Relaxed structures: W2Ru6SiGe3

In W2Ru6SiGe3, every Ru atom was replaced by Fe, Ni or Ir. Each began in the structure of W2Ru6SiGe3, and the atoms and the lattice relaxed within its symmetry.

W2Fe6SiGe3 (I4mm), relaxed in PBEsol (VASP):
{"group": "I4mm", "cell": {"a": 3.921, "c": 18.249}, "sites": [["Fe", "4b", 0, 0.5, 0.0949], ["Fe", "4b", 0, 0.5, 0.2519], ["Fe", "4b", 0, 0.5, 0.4033], ["Ge", "2a", 0, 0, 0.1704], ["Ge", "2a", 0, 0, 0.3298], ["Ge", "2a", 0, 0, 0.6713], ["Si", "2a", 0, 0, 0.8302], ["W", "2a", 0, 0, 0.5], ["W", "2a", 0, 0, 0.9979]]}

W2Ni6SiGe3 (I4mm), unstable to distortion according to a learned potential, relaxed in PBEsol (VASP):
{"group": "I4mm", "cell": {"a": 3.97, "c": 18.688}, "sites": [["Ge", "2a", 0, 0, 0.1681], ["Ge", "2a", 0, 0, 0.3328], ["Ge", "2a", 0, 0, 0.6693], ["Ni", "4b", 0, 0.5, 0.0896], ["Ni", "4b", 0, 0.5, 0.2572], ["Ni", "4b", 0, 0.5, 0.4026], ["Si", "2a", 0, 0, 0.8343], ["W", "2a", 0, 0, 0.4985], ["W", "2a", 0, 0, 0.9982]]}

W2Ir6SiGe3 (I4mm), unstable to distortion according to a learned potential, relaxed in PBEsol (VASP):
{"group": "I4mm", "cell": {"a": 4.005, "c": 21.307}, "sites": [["Ge", "2a", 0, 0, 0.1704], ["Ge", "2a", 0, 0, 0.3319], ["Ge", "2a", 0, 0, 0.6691], ["Ir", "4b", 0, 0.5, 0.0852], ["Ir", "4b", 0, 0.5, 0.2549], ["Ir", "4b", 0, 0.5, 0.4095], ["Si", "2a", 0, 0, 0.8308], ["W", "2a", 0, 0, 0.499], ["W", "2a", 0, 0, 0.9996]]}

W2Ni6SiGe3 (I4mm), held on the lattice of W2Ru6SiGe3, relaxed in r2SCAN (VASP):
{"group": "I4mm", "cell": {"a": 4.126, "c": 19.38}, "sites": [["Ge", "2a", 0, 0, 0.164], ["Ge", "2a", 0, 0, 0.3354], ["Ge", "2a", 0, 0, 0.6667], ["Ni", "4b", 0, 0.5, 0.0843], ["Ni", "4b", 0, 0.5, 0.2637], ["Ni", "4b", 0, 0.5, 0.4027], ["Si", "2a", 0, 0, 0.8381], ["W", "2a", 0, 0, 0.4975], ["W", "2a", 0, 0, 0.9969]]}

W2Ni6SiGe3 (I4mm), held on the lattice of W2Ru6SiGe3, relaxed in PBEsol (VASP):
{"group": "I4mm", "cell": {"a": 4.111, "c": 19.303}, "sites": [["Ge", "2a", 0, 0, 0.1658], ["Ge", "2a", 0, 0, 0.3348], ["Ge", "2a", 0, 0, 0.6681], ["Ni", "4b", 0, 0.5, 0.0838], ["Ni", "4b", 0, 0.5, 0.2625], ["Ni", "4b", 0, 0.5, 0.4032], ["Si", "2a", 0, 0, 0.8374], ["W", "2a", 0, 0, 0.4976], ["W", "2a", 0, 0, 0.9972]]}
